Ca4MgTe3S2 (Imm2)

This crystal was built from Ca4MgS5 (Immm) by replacing 60% of the S by Te in an ordered pattern.

Method
We optimised the atoms and lattice with plane-wave HSE06 in our DFT code, keeping the symmetry. For comparison we relaxed it with r2SCAN (our DFT code) and the machine-learned potential SevenNet-l3i5+D3(BJ).

Computing times, on virtual CPUs of a shared AMD EPYC server
Method | k-points | One run
HSE06 (our DFT code) | 4×4×4 | 90 s on 2 CPUs
r2SCAN (our DFT code) | 6×6×6 | 2.4 min on 1 CPU
revTPSS (VASP) | 6×6×6 | not given
MS-PBEl (VASP) | 6×6×6 | not given
HISS (our DFT code) | 4×4×4 | 2.3 min on 2 CPUs
SevenNet-l3i5+D3(BJ) | n/a | under 1 s on 1 CPU
One run is the wall time to compute the 10-atom cell from scratch, at fixed geometry with those k-points, plus any analysis of its bands, orbitals and charges, which differs between methods. Semilocal runs correct the energies, forces and stresses of HSE06 (our DFT code) and HISS (our DFT code) for a coarse k-mesh, and a single run's time leaves them out.

A machine-learned potential finds that this structure, once disturbed, distorts and gains at least 16 meV per atom. Spin-orbit coupling is left out of the properties listed below, though the crystal holds Te. The formation energy's elemental references include the S8 molecule. The HSE06 k-mesh is coarse, which can put its gap about 0.05 eV off.

Properties
Property | Method and value
Band gap (eV) | HSE06 gives 2.49, r2SCAN gives 2.10
Formation energy (eV/atom) | HSE06 gives −1.796, r2SCAN gives −1.890, SevenNet-l3i5+D3(BJ) gives −1.716
Volume per atom (Å³) | HSE06 gives 27.63, r2SCAN gives 27.67, SevenNet-l3i5+D3(BJ) gives 26.57
Harmonic-mean electron mass (m_e) | r2SCAN gives 0.465
Harmonic-mean hole mass (m_e) | r2SCAN gives 0.57

In HSE06 the gap is indirect.

Stability
At 0 K, HSE06 finds it unstable, with imaginary vibration at the zone centre (down to 168i cm⁻¹).

Structure
data_Ca4MgTe3S2
_symmetry_space_group_name_H-M 'Imm2'
_symmetry_Int_Tables_number 44
_cell_length_a 4.203
_cell_length_b 6.168
_cell_length_c 21.312
_cell_angle_alpha 90
_cell_angle_beta 90
_cell_angle_gamma 90
loop_
_atom_site_label
_atom_site_fract_x
_atom_site_fract_y
_atom_site_fract_z
Mg1 0 0 0.9966
S1 0 0.5 0.0057
Te1 0 0.5 0.4038
Te2 0.5 0 0.0912
S2 0 0.5 0.196
Te3 0.5 0 0.3041
Ca1 0 0 0.7867
Ca2 0 0 0.1991
Ca3 0 0 0.5987
Ca4 0 0 0.418